Hexagonal Sc3V3N8 from first principles

Sc3V3N8 was built from Ga3V3N8 (P-6; itself made from Si3N4 by substitution) by replacing Ga by Sc.

We optimised the atoms and lattice with plane-wave PBEsol in VASP, keeping the symmetry. We then ran the hybrid HSE06 (our DFT code) on the result. For comparison we relaxed it with the machine-learned potential PET-OMat-S and r2SCAN (our DFT code).

Computing times, on virtual CPUs of a shared Intel Xeon (Granite Rapids) server
Method | k-points | One run
PBEsol (VASP) | 5×5×11 | not given
r2SCAN (our DFT code) | 5×5×11 | 2.5 min on 1 CPU
HSE06 (our DFT code) | 3×3×6 | 6.2 min on 2 CPUs
PET-OMat-S | n/a | under 1 s on 1 CPU
One run is the wall time to compute the 14-atom cell from scratch, at fixed geometry with those k-points, plus any analysis of its bands, orbitals and charges, which differs between methods.

The crystal is hexagonal (P-6). Its primitive cell in fractional coordinates:
a, b, c = 8.378, 8.378, 3.285 Å; α, β, γ = 90°, 90°, 120°
N 0.3333 0.6667 0.5
N 0.6667 0.3333 0
N 0.0124 0.6847 0.5
N 0.3013 0.9523 0
N 0.6509 0.6987 0
N 0.3153 0.3278 0.5
N 0.0477 0.3491 0
N 0.6722 0.9876 0.5
V 0.2441 0.8302 0.5
V 0.1698 0.4139 0.5
V 0.5861 0.7559 0.5
Sc 0.4015 0.2425 0
Sc 0.841 0.5985 0
Sc 0.7575 0.159 0

Sc has 4 N at 1.96 to 2.14 Å; V has 4 N at 1.70 to 1.87 Å.

Property | Method and value
Band gap (eV) | PBEsol gives 0.57, HSE06 gives 1.36, r2SCAN gives 0.79
Formation energy (eV/atom) | PBEsol gives −1.123, PET-OMat-S gives −1.072, r2SCAN gives −1.233
Volume per atom (Å³) | PBEsol gives 14.26, PET-OMat-S gives 14.75, r2SCAN gives 14.43
Bulk modulus (GPa) | PET-OMat-S gives 125
Harmonic-mean electron mass (m_e) | r2SCAN gives 2.053
Harmonic-mean hole mass (m_e) | PBEsol gives 1.18

In PBEsol the gap is indirect; the valence edge is mainly N p; the conduction edge is mainly V d.

At 0 K, PET-OMat-S finds no imaginary vibration in a supercell of 56 atoms.